Relaxed structures: Fe4Pd5

In Fe4Pd5, one Fe atom in 12 was replaced by Cr, Mn or Co. All runs used one cell of 27 atoms, in which the atoms and the lattice relaxed.

Fe4Pd5 (I4/mmm), spin-polarized, relaxed in r2SCAN:
{"group": "I4/mmm", "cell": {"a": 7.93, "c": 3.976}, "sites": [["Fe", "8i", 0, 0.3383, 0], ["Pd", "2a", 0, 0, 0], ["Pd", "8h", 0.1708, 0.1708, 0.5]]}

Cr substituting for Fe in Fe4Pd5 (I4/mmm), 1 in 12, spin-polarized, relaxed in r2SCAN:
{"group": "Imm2", "cell": {"a": 7.922, "b": 11.766, "c": 8.117}, "sites": [["Cr", "2a", 0, 0, 0.6726], ["Fe", "2a", 0, 0, 0.3294], ["Fe", "4c", 0.1545, 0.5, 0.5002], ["Fe", "4d", 0, 0.3345, 0.6739], ["Fe", "4d", 0, 0.3346, 0.3258], ["Fe", "8e", 0.156, 0.1727, 0.4977], ["Pd", "2a", 0, 0, 0.0028], ["Pd", "4c", 0.1697, 0.5, 0.1675], ["Pd", "4c", 0.1728, 0.5, 0.834], ["Pd", "4d", 0, 0.3332, 0.9998], ["Pd", "8e", 0.1714, 0.1663, 0.1674], ["Pd", "8e", 0.1723, 0.1672, 0.833]]}

Cr substituting for Fe in Fe4Pd5 (I4/mmm), 1 in 12, spin-polarized, relaxed in PBEsol:
{"group": "Imm2", "cell": {"a": 7.907, "b": 11.466, "c": 8.015}, "sites": [["Cr", "2a", 0, 0, 0.6744], ["Fe", "2a", 0, 0, 0.3383], ["Fe", "4c", 0.1545, 0.5, 0.499], ["Fe", "4d", 0, 0.3338, 0.3352], ["Fe", "4d", 0, 0.335, 0.6649], ["Fe", "8e", 0.1534, 0.1705, 0.4977], ["Pd", "2a", 0, 0, 0.0022], ["Pd", "4c", 0.1713, 0.5, 0.8314], ["Pd", "4c", 0.1723, 0.5, 0.1668], ["Pd", "4d", 0, 0.334, 0.0004], ["Pd", "8e", 0.1698, 0.1673, 0.8315], ["Pd", "8e", 0.1706, 0.1671, 0.1682]]}

Mn substituting for Fe in Fe4Pd5 (I4/mmm), 1 in 12, spin-polarized, relaxed in r2SCAN:
{"group": "Imm2", "cell": {"a": 7.915, "b": 11.769, "c": 8.103}, "sites": [["Fe", "2a", 0, 0, 0.6693], ["Fe", "4c", 0.1535, 0.5, 0.5002], ["Fe", "4d", 0, 0.3346, 0.6741], ["Fe", "4d", 0, 0.3349, 0.3264], ["Fe", "8e", 0.1551, 0.1727, 0.5018], ["Mn", "2a", 0, 0, 0.3287], ["Pd", "2a", 0, 0, 0.9981], ["Pd", "4c", 0.1703, 0.5, 0.8328], ["Pd", "4c", 0.1726, 0.5, 0.1662], ["Pd", "4d", 0, 0.3331, 0.0001], ["Pd", "8e", 0.1712, 0.1661, 0.8322], ["Pd", "8e", 0.1721, 0.1673, 0.1672]]}

Mn substituting for Fe in Fe4Pd5 (I4/mmm), 1 in 12, spin-polarized, relaxed in PBEsol:
{"group": "Imm2", "cell": {"a": 7.918, "b": 11.484, "c": 8.02}, "sites": [["Fe", "2a", 0, 0, 0.3355], ["Fe", "4c", 0.156, 0.5, 0.4993], ["Fe", "4d", 0, 0.3346, 0.3342], ["Fe", "4d", 0, 0.3351, 0.6657], ["Fe", "8e", 0.1544, 0.1718, 0.4977], ["Mn", "2a", 0, 0, 0.6702], ["Pd", "2a", 0, 0, 0.0024], ["Pd", "4c", 0.1707, 0.5, 0.1679], ["Pd", "4c", 0.1717, 0.5, 0.8325], ["Pd", "4d", 0, 0.3339, 0.0001], ["Pd", "8e", 0.1703, 0.1667, 0.1683], ["Pd", "8e", 0.1704, 0.1676, 0.8321]]}

Co substituting for Fe in Fe4Pd5 (I4/mmm), 1 in 12, spin-polarized, relaxed in r2SCAN:
{"group": "Imm2", "cell": {"a": 8.09, "b": 11.69, "c": 7.908}, "sites": [["Co", "2a", 0, 0, 0.6276], ["Fe", "2a", 0, 0, 0.3329], ["Fe", "4c", 0.1728, 0.5, 0.5025], ["Fe", "4d", 0, 0.3316, 0.3501], ["Fe", "4d", 0, 0.3371, 0.6567], ["Fe", "8e", 0.1698, 0.1647, 0.502], ["Pd", "2a", 0, 0, 0.9926], ["Pd", "4c", 0.1671, 0.5, 0.8321], ["Pd", "4c", 0.1677, 0.5, 0.176], ["Pd", "4d", 0, 0.3334, 0.0034], ["Pd", "8e", 0.1678, 0.1654, 0.1709], ["Pd", "8e", 0.168, 0.1686, 0.8284]]}

Co substituting for Fe in Fe4Pd5 (I4/mmm), 1 in 12, spin-polarized, relaxed in PBEsol:
{"group": "Imm2", "cell": {"a": 7.984, "b": 11.396, "c": 7.937}, "sites": [["Co", "2a", 0, 0, 0.6368], ["Fe", "2a", 0, 0, 0.3387], ["Fe", "4c", 0.163, 0.5, 0.501], ["Fe", "4d", 0, 0.3335, 0.3454], ["Fe", "4d", 0, 0.3339, 0.6574], ["Fe", "8e", 0.162, 0.1655, 0.5023], ["Pd", "2a", 0, 0, 0.9975], ["Pd", "4c", 0.1684, 0.5, 0.8309], ["Pd", "4c", 0.1691, 0.5, 0.1712], ["Pd", "4d", 0, 0.3331, 0.001], ["Pd", "8e", 0.1688, 0.1665, 0.1704], ["Pd", "8e", 0.1692, 0.1668, 0.8306]]}
